CuVO2F2 (P21/c)

The starting structure is that of NaNbO2F2 (P21/c), with Nb replaced by V, and Na replaced by Cu.

VASP relaxed the atoms and the lattice in PBE+U, with PBE PAW potentials (O, F, V_pv, Cu), a 520 eV cutoff, Gaussian smearing of 0.05 eV, U = 3.25 eV on V d and 3×5×3 k-points along the computed cell's own vectors. r2SCAN was run once at that geometry, with no U, from the same starting spins. The spins are collinear and spin–orbit coupling is left out, so no moment has an orbital part. An atom's moment is the part within a sphere round it, so the atoms' moments needn't add up to the cell's. In a test, such moments on V to Ni lay typically 0.2 to 0.4 μB from measured ordered moments. In a test, a search of spin orders like the one below ended with antiparallel spins for three in four known antiferromagnets, and with parallel ones for seven in eight ferromagnets.

Computing times, on virtual CPUs of a shared server
Method | k-points | Work | Runs | Total CPU time
PBE+U (VASP) | 3×5×3 | 1 cell of 24 atoms, relaxed | 10 | 27 h
r2SCAN (VASP) | 3×5×3 | 1 cell of 24 atoms, fixed geometry | 1 | 2.1 h
A total includes any relaxation, mostly from another method's geometry, and further runs for band edges, spin states, other properties or references, whose cells and meshes can differ.

In a metal, r2SCAN tends to overstate moments. The PBE+U formation energy is against the pure elements, each relaxed by the same method but with no U on V. It includes the fitted corrections of Wang et al. (2021) that the Materials Project uses: −0.687 eV for each O, −0.462 eV for each F and −1.700 eV for each V. In a test on known compounds, such values lay typically 0.05 eV per atom from measured enthalpies, and over 0.18 in one case of ten. It doesn't show whether the crystal is stable against other compounds.

The crystal is monoclinic, P21/c (No. 14), with a = 7.119 Å, b = 5.217 Å, c = 7.228 Å, β = 101.9°. These and the sites are of the conventional cell, and the computed one has 24 atoms.

Element | Site | Position | Spin moment in PBE+U (μB) | Spin moment in r2SCAN (μB)
O | 4e | 0.0730, 0.4071, 0.2042 | −0.17 | −0.08
O | 4e | 0.1876, 0.8760, 0.0686 | −0.12 | −0.10
F | 4e | 0.5715, 0.0925, 0.1809 | −0.04 | 0.00
F | 4e | 0.3025, 0.0551, 0.4208 | −0.07 | 0.03
V | 4e | 0.1630, 0.7195, 0.3330 | 1.00 | 0.77
Cu | 4e | 0.3062, 0.2392, 0.1662 | −0.60 | 0.10

Property | Method and value
Net spin moment of the 24-atom cell | PBE+U gives 0.00 μB, r2SCAN gives 2.98 μB
Formation energy | PBE+U gives −2.153 eV/atom
Volume | PBE+U gives 10.95 Å³ per atom

In PBE+U the state given has antiparallel spins that cancel, and no gap or one of under 0.1 eV. Its spins started with sizes of 3 μB on V and 1 μB on Cu. The crystal was first relaxed from a start with parallel spins, and two other patterns of signs were then tried at that geometry. The first state is the one given. The nearest other had antiparallel spins that cancel, and lay 211 meV per atom of Cu or V above it. An order that wasn't tried may lie lower. The relaxation kept the symmetry of the atoms and their starting spins. Any distortions of under 0.02 Å were then averaged out. r2SCAN reached another spin state than PBE+U did.